NiFe7B4 (Cmm2)

This crystal was modelled from MnFe7B4 (Cmm2; itself made from Fe2B by substitution) by replacing Mn by Ni.

How was it computed?
The geometry is from PBEsol (VASP, 520 eV cutoff) under symmetry constraints. Single-point runs followed with r2SCAN (VASP) and revPBE (Quantum ESPRESSO). Values from the machine-learned potential PET-OMat-S follow a separate relaxation.

Computing times, on virtual CPUs of a shared server
Method | k-points | One run
PBEsol (VASP) | 10×10×5 | not given
revPBE (Quantum ESPRESSO) | 10×10×5 | 8.8 min on 8 CPUs
r2SCAN (VASP) | 10×10×5 | not given
PET-OMat-S | n/a | under 1 s on 1 CPU
One run is the wall time to compute the 12-atom cell from scratch, at fixed geometry with those k-points, plus any analysis of its bands, orbitals and charges, which differs between methods.

The density of states is a broadened average over interpolated bands, and can be 20% or more from the value at the Fermi level itself. The spins were started parallel, and another order may lie lower.

Where are the atoms?
The crystal is orthorhombic (Cmm2). Its primitive cell in POSCAR format:
NiFe7B4
1.0
1.987 -3.5647 0
-4.081 -0.0235 0
0 0 -7.082
B Ni Fe
4 1 7
Direct
0.5 0 0.9992
0 0.5 0.9992
0 0.5 0.5012
0.5 0 0.5012
0.5 0.5 0.0842
0 0 0.5854
0.6644 0.3356 0.7494
0 0 0.9128
0.3356 0.6644 0.7494
0.1655 0.8345 0.2507
0.5 0.5 0.4166
0.8345 0.1655 0.2507

What is known of its stability?
At 0 K, PET-OMat-S finds no imaginary vibration in a supercell of 48 atoms.

What does the calculation predict?
Property | Method and value
Formation energy (eV/atom) | PBEsol gives −0.359, PET-OMat-S gives −0.292
Spin moment per atom (μB) | PBEsol gives 0.99, r2SCAN gives 1.35, revPBE gives 1.05
Volume per atom (Å³) | PBEsol gives 8.61, PET-OMat-S gives 9.01
Bulk modulus (GPa) | PET-OMat-S gives 231
Density of states within 0.4 eV of E_F (states/eV per atom) | PBEsol gives 0.82, r2SCAN gives 0.49, revPBE gives 0.75

It has no band gap in PBEsol, and the states at the Fermi level are mainly Fe d.